Relaxed structures: AlGaV2O8

In AlGaV2O8, every V atom was replaced by P, Nb or Ta. Each began in the structure of AlGaV2O8, and the atoms and the lattice relaxed within its symmetry.

AlGaP2O8 (Cm), unstable to distortion according to a learned potential, relaxed in r2SCAN (doubtful: two programs disagree under PBEsol):
{"group": "Cm", "cell": {"a": 10.382, "b": 3.48, "c": 7.419, "beta": 103.11}, "sites": [["Al", "2a", 0.1932, 0, 0.235], ["Ga", "2a", 0.3087, 0.5, 0.7631], ["O", "2a", 0.0458, 0, 0.3201], ["O", "2a", 0.1207, 0.5, 0.7626], ["O", "2a", 0.1311, 0, 0.9937], ["O", "2a", 0.2372, 0, 0.6962], ["O", "2a", 0.2544, 0.5, 0.2909], ["O", "2a", 0.3752, 0.5, 0.0122], ["O", "2a", 0.3754, 0, 0.2498], ["O", "2a", 0.4578, 0.5, 0.6712], ["P", "2a", 0.1019, 0, 0.7836], ["P", "2a", 0.3985, 0.5, 0.2216]]}

AlGaP2O8 (Cm), unstable to distortion according to a learned potential, relaxed in PBEsol (doubtful: two programs disagree under PBEsol):
{"group": "Cm", "cell": {"a": 10.378, "b": 3.489, "c": 7.727, "beta": 103.39}, "sites": [["Al", "2a", 0.1935, 0, 0.2264], ["Ga", "2a", 0.3084, 0.5, 0.7722], ["O", "2a", 0.0473, 0, 0.3121], ["O", "2a", 0.12, 0.5, 0.7714], ["O", "2a", 0.1301, 0, 0.9941], ["O", "2a", 0.236, 0, 0.7062], ["O", "2a", 0.255, 0.5, 0.2803], ["O", "2a", 0.376, 0, 0.2407], ["O", "2a", 0.3771, 0.5, 0.0118], ["O", "2a", 0.4563, 0.5, 0.6799], ["P", "2a", 0.101, 0, 0.7912], ["P", "2a", 0.3993, 0.5, 0.2137]]}

AlGaTa2O8 (Cm), relaxed in r2SCAN:
{"group": "Cm", "cell": {"a": 12.301, "b": 3.795, "c": 6.527, "beta": 107.73}, "sites": [["Al", "2a", 0.3005, 0.5, 0.6836], ["Ga", "2a", 0.1981, 0, 0.317], ["O", "2a", 0.0546, 0, 0.3682], ["O", "2a", 0.1385, 0, 0.0174], ["O", "2a", 0.1415, 0.5, 0.6997], ["O", "2a", 0.2421, 0.5, 0.3621], ["O", "2a", 0.2627, 0, 0.6494], ["O", "2a", 0.3584, 0.5, 0.976], ["O", "2a", 0.3632, 0, 0.2959], ["O", "2a", 0.4425, 0.5, 0.6369], ["Ta", "2a", 0.1041, 0, 0.728], ["Ta", "2a", 0.3937, 0.5, 0.2659]]}

AlGaP2O8 (Cm), held on the lattice of AlGaV2O8, relaxed in r2SCAN:
{"group": "Cm", "cell": {"a": 11.832, "b": 3.613, "c": 6.465, "beta": 107.66}, "sites": [["Al", "2a", 0.297, 0.5, 0.7091], ["Ga", "2a", 0.2013, 0, 0.2967], ["O", "2a", 0.0347, 0, 0.3251], ["O", "2a", 0.1272, 0.5, 0.6979], ["O", "2a", 0.15, 0, 0.995], ["O", "2a", 0.241, 0, 0.651], ["O", "2a", 0.2671, 0.5, 0.3545], ["O", "2a", 0.3492, 0.5, 0.9989], ["O", "2a", 0.375, 0, 0.2923], ["O", "2a", 0.4617, 0.5, 0.6847], ["P", "2a", 0.0979, 0, 0.7515], ["P", "2a", 0.3979, 0.5, 0.2435]]}

AlGaP2O8 (Cm), held on the lattice of AlGaV2O8, relaxed in PBEsol:
{"group": "Cm", "cell": {"a": 11.864, "b": 3.617, "c": 6.44, "beta": 107.66}, "sites": [["Al", "2a", 0.2977, 0.5, 0.7097], ["Ga", "2a", 0.2004, 0, 0.2935], ["O", "2a", 0.0364, 0, 0.3344], ["O", "2a", 0.1273, 0.5, 0.6939], ["O", "2a", 0.1481, 0, 0.9909], ["O", "2a", 0.2411, 0, 0.6518], ["O", "2a", 0.2664, 0.5, 0.3547], ["O", "2a", 0.3518, 0.5, 0.0022], ["O", "2a", 0.375, 0, 0.2963], ["O", "2a", 0.4601, 0.5, 0.6794], ["P", "2a", 0.0974, 0, 0.7438], ["P", "2a", 0.3983, 0.5, 0.2495]]}
